Relaxed structures: As8Te3

One point defect at a time was put into As8Te3: As vacancy (site 3 of 4); As vacancy (site 4 of 4). The perfect cell has 33 atoms. Its lattice was held, and the atoms relaxed.

As8Te3 (C2/m), relaxed in r2SCAN+D3(BJ) (VASP):
{"group": "C2/m", "cell": {"a": 6.725, "b": 3.882, "c": 20.466, "beta": 96.29}, "sites": [["As", "4i", 0.0448, 0.5, 0.6343], ["As", "4i", 0.1013, 0, 0.3044], ["As", "4i", 0.1354, 0.5, 0.9061], ["As", "4i", 0.1768, 0, 0.5302], ["Te", "2a", 0, 0, 0], ["Te", "4i", 0.225, 0.5, 0.1747]]}

As8Te3 (C2/m), relaxed in rev-vdW-DF2 (VASP):
{"group": "C2/m", "cell": {"a": 6.825, "b": 3.94, "c": 20.122, "beta": 96.49}, "sites": [["As", "4i", 0.0454, 0.5, 0.6355], ["As", "4i", 0.1001, 0, 0.3011], ["As", "4i", 0.1346, 0.5, 0.9036], ["As", "4i", 0.1771, 0, 0.5313], ["Te", "2a", 0, 0, 0], ["Te", "4i", 0.2265, 0.5, 0.1796]]}

A neutral As vacancy (site 3 of 4) in As8Te3 (C2/m), 33-atom cell, relaxed in r2SCAN+D3(BJ) (VASP):
32
Lattice="0 6.7246 0 5.8237 -3.3623 0 -1.9412 -1.1208 -20.3432" pbc="T T T"
As 1.942 1.119 -18.104
As -0.001 4.484 -18.104
Te 2.042 3.421 -16.752
Te 3.884 -0.114 -16.747
Te -0.098 0.058 -16.747
As 1.938 -1.121 -14.28
As -0.001 2.241 -14.278
As 3.881 2.239 -14.28
As 3.881 -2.243 -13.022
As 1.94 1.119 -13.043
As -0.002 4.483 -13.043
As -0.004 0.001 -10.822
As 3.882 -0.005 -10.822
As 1.945 3.365 -10.822
As 1.941 -1.121 -9.577
As 0 2.241 -9.572
As 3.882 2.241 -9.577
As 3.886 -2.24 -7.366
As 1.938 1.123 -7.364
As 0 4.479 -7.364
As 0 0.007 -6.107
As 3.888 -0.003 -6.107
As 1.935 3.359 -6.107
Te 1.939 -1.118 -3.603
Te 0.003 2.243 -3.631
Te 3.884 2.238 -3.603
As 3.865 -2.252 -1.882
As 1.963 1.11 -1.859
As 0.001 4.508 -1.859
Te -0.001 0.031 -0.107
Te 3.908 -0.016 -0.107
Te 1.92 3.35 -0.106

A neutral As vacancy (site 3 of 4) in As8Te3 (C2/m), 33-atom cell, relaxed in rev-vdW-DF2 (VASP):
32
Lattice="0 6.8245 0 5.9102 -3.4123 0 -1.9701 -1.1374 -19.9932" pbc="T T T"
As 1.966 1.133 -17.842
As -0.006 4.549 -17.842
Te 3.939 -0.14 -16.436
Te -0.122 0.069 -16.436
Te 2.086 3.479 -16.44
As 1.945 -1.126 -14.094
As 3.937 2.248 -14.094
As 0.017 2.285 -14.092
As 3.936 -2.277 -12.832
As 1.968 1.135 -12.819
As -0.003 4.549 -12.819
As -0.006 0.003 -10.671
As 3.94 -0.006 -10.671
As 1.979 3.417 -10.669
As 1.97 -1.137 -9.401
As 0.001 2.275 -9.392
As 3.94 2.275 -9.401
As 3.949 -2.269 -7.25
As 1.966 1.143 -7.25
As 0.003 4.544 -7.25
As 0.003 0.015 -5.963
As 3.955 -0.005 -5.963
As 1.961 3.407 -5.966
Te 1.969 -1.135 -3.559
Te 0.003 2.277 -3.605
Te 3.942 2.273 -3.559
As 3.909 -2.293 -1.829
As 2.007 1.117 -1.807
As 0.001 4.591 -1.807
Te -0.002 0.041 -0.022
Te 3.975 -0.022 -0.022
Te 1.942 3.396 -0.022

A neutral As vacancy (site 4 of 4) in As8Te3 (C2/m), 33-atom cell, relaxed in r2SCAN+D3(BJ) (VASP):
32
Lattice="0 6.7246 0 5.8237 -3.3623 0 -1.9412 -1.1208 -20.3432" pbc="T T T"
Te 1.947 -1.12 -20.23
Te 0.003 2.243 -20.23
Te 3.886 2.246 -20.23
As 1.947 1.122 -18.264
As 0.004 4.487 -18.264
As 3.883 -2.241 -18.19
Te 0.035 -0.01 -16.576
Te 3.892 0.035 -16.576
Te 1.921 3.351 -16.593
As 1.921 -1.122 -14.327
As -0.03 2.224 -14.296
As 3.871 2.225 -14.327
As 1.93 1.114 -13.259
As -0.012 4.476 -13.259
As 0.005 -0.004 -10.954
As 3.881 0.006 -10.954
As 1.936 3.36 -10.953
As 1.926 -1.113 -9.696
As 0.014 2.25 -9.698
As 3.881 2.225 -9.696
As 3.884 -2.241 -7.453
As 1.943 1.122 -7.464
As 0.002 4.484 -7.464
As 0.001 0.001 -6.207
As 3.884 0 -6.207
As 1.944 3.364 -6.206
Te 0.003 2.243 -3.456
Te 1.946 -1.119 -3.449
Te 3.886 2.245 -3.449
As 3.884 -2.241 -1.772
As 1.952 1.123 -1.773
As 0.007 4.491 -1.773

A neutral As vacancy (site 4 of 4) in As8Te3 (C2/m), 33-atom cell, relaxed in rev-vdW-DF2 (VASP):
32
Lattice="0 6.8245 0 5.9102 -3.4123 0 -1.9701 -1.1374 -19.9932" pbc="T T T"
Te 3.943 -4.54 -19.928
Te 1.98 -1.14 -19.928
Te -0.002 2.274 -19.93
As 1.973 1.137 -17.966
As 0.001 4.552 -17.966
As 3.939 -2.276 -17.891
Te 0.044 -0.019 -16.255
Te 3.946 0.048 -16.255
Te 1.936 3.393 -16.266
As 1.977 -1.149 -14.042
As -0.036 2.254 -14.019
As 3.933 2.287 -14.042
As 1.966 1.134 -12.928
As -0.006 4.548 -12.928
As 0.005 -0.005 -10.749
As 3.938 0.007 -10.749
As 1.962 3.407 -10.747
As 1.954 -1.129 -9.468
As 0.014 2.283 -9.467
As 3.939 2.257 -9.468
As 3.941 -2.274 -7.296
As 1.971 1.138 -7.309
As 0.001 4.55 -7.309
As 0.001 0 -6.03
As 3.941 0.001 -6.03
As 1.973 3.414 -6.029
Te 1.973 -1.137 -3.543
Te 0.002 2.276 -3.542
Te 3.942 2.277 -3.543
As 3.94 -2.275 -1.848
As 1.978 1.138 -1.848
As 0.004 4.557 -1.848
